Computed properties of ZrTi6C2N5 (Cm)

The starting structure is that of TiN (Fm-3m), with 1/7 of the Ti replaced by Zr and 2/7 of the N replaced by C in one ordered arrangement.

Structure relaxed by r2SCAN in the program VASP. Relaxed separately: PBEsol (VASP) and the machine-learned potential PET-OMat-S.

Computing times, on virtual CPUs of a shared AMD EPYC server
Method | k-points | One run
r2SCAN (VASP) | 9×9×5 | not given
r2SCAN (GPAW) | 9×9×5 | 34 min on 8 CPUs
PBEsol (VASP) | 9×9×5 | not given
MS2 (VASP) | 9×9×5 | not given
PET-OMat-S | n/a | under 1 s on 1 CPU
One run is the wall time to compute the 14-atom cell from scratch, at fixed geometry with those k-points, plus any analysis of its bands, orbitals and charges, which differs between methods.

The formation energy's elemental references include diamond-cubic C. The density of states is a broadened average over interpolated bands, and can be 20% or more from the value at the Fermi level itself. The k-mesh alone can make changes of about 3% in the density of states, so its trend here is hardly resolved.

The crystal is monoclinic (Cm). Its primitive cell in POSCAR format:
ZrTi6C2N5
1.0
-2.1576 0.6935 -4.7911
2.1576 0.6935 -4.7911
0 -6.8669 -0.0001
C N Ti Zr
2 5 6 1
Direct
0.3577 0.3577 0.5722
0.6405 0.6405 0.4355
0.2133 0.2133 0.1395
0.4942 0.4942 0.9966
0.7883 0.7883 0.8513
0.0722 0.0722 0.7181
0.9334 0.9334 0.2851
0.9994 0.9994 0.9907
0.2926 0.2926 0.8492
0.5697 0.5697 0.7096
0.8537 0.8537 0.5726
0.1417 0.1417 0.4388
0.4308 0.4308 0.298
0.7124 0.7124 0.1427

Property | Method and value
Formation energy (eV/atom) | r2SCAN gives −1.715, PBEsol gives −1.656, PET-OMat-S gives −1.529
Volume per atom (Å³) | r2SCAN gives 10.14, PBEsol gives 9.90, PET-OMat-S gives 10.21
Bulk modulus (GPa) | PET-OMat-S gives 251
Density of states within 0.4 eV of E_F (states/eV per atom) | r2SCAN gives 0.34, PBEsol gives 0.34

It has no band gap in r2SCAN, and the states at the Fermi level are mainly Ti d.

At 0 K, PET-OMat-S finds no imaginary vibration in a supercell of 56 atoms.